Relaxed structures: Ba2SrAu

One point defect at a time was put into Ba2SrAu: Au vacancy; Au interstitial. The perfect cell has 32 atoms. Its lattice was held, and the atoms relaxed.

A neutral Au vacancy in Ba2SrAu (P4/mmm), 32-atom cell, relaxed in r2SCAN:
{"group": "I4/mmm", "cell": {"a": 11.56, "c": 21.778}, "sites": [["Au", "2b", 0, 0, 0.5], ["Au", "4c", 0, 0.5, 0], ["Au", "8h", 0.2464, 0.2464, 0], ["Ba", "16n", 0, 0.2488, 0.4142], ["Ba", "16n", 0, 0.2556, 0.0875], ["Sr", "4d", 0, 0.5, 0.25], ["Sr", "4e", 0, 0, 0.2496], ["Sr", "8f", 0.25, 0.25, 0.25]]}

A neutral Au vacancy in Ba2SrAu (P4/mmm), 32-atom cell, relaxed in PBEsol:
{"group": "I4/mmm", "cell": {"a": 11.356, "c": 20.823}, "sites": [["Au", "2b", 0, 0, 0.5], ["Au", "4c", 0, 0.5, 0], ["Au", "8h", 0.2471, 0.2471, 0], ["Ba", "16n", 0, 0.2494, 0.4125], ["Ba", "16n", 0, 0.2552, 0.0889], ["Sr", "4d", 0, 0.5, 0.25], ["Sr", "4e", 0, 0, 0.2499], ["Sr", "8f", 0.25, 0.25, 0.25]]}

A neutral Au interstitial in Ba2SrAu (P4/mmm), 32-atom cell, relaxed in r2SCAN:
{"group": "I4/mmm", "cell": {"a": 11.56, "c": 21.778}, "sites": [["Au", "2b", 0, 0, 0.5], ["Au", "16n", 0, 0.25, 0.2515], ["Ba", "4e", 0, 0, 0.1678], ["Ba", "4e", 0, 0, 0.3424], ["Ba", "8g", 0, 0.5, 0.1646], ["Ba", "16m", 0.249, 0.249, 0.1639], ["Sr", "8i", 0, 0.2451, 0], ["Sr", "8j", 0, 0.2609, 0.5]]}

A neutral Au interstitial in Ba2SrAu (P4/mmm), 32-atom cell, relaxed in PBEsol:
{"group": "I4/mmm", "cell": {"a": 11.356, "c": 20.823}, "sites": [["Au", "2b", 0, 0, 0.5], ["Au", "16n", 0, 0.2509, 0.2504], ["Ba", "4e", 0, 0, 0.1651], ["Ba", "4e", 0, 0, 0.3409], ["Ba", "8g", 0, 0.5, 0.1631], ["Ba", "16m", 0.2499, 0.2499, 0.1623], ["Sr", "8i", 0, 0.2446, 0], ["Sr", "8j", 0, 0.262, 0.5]]}
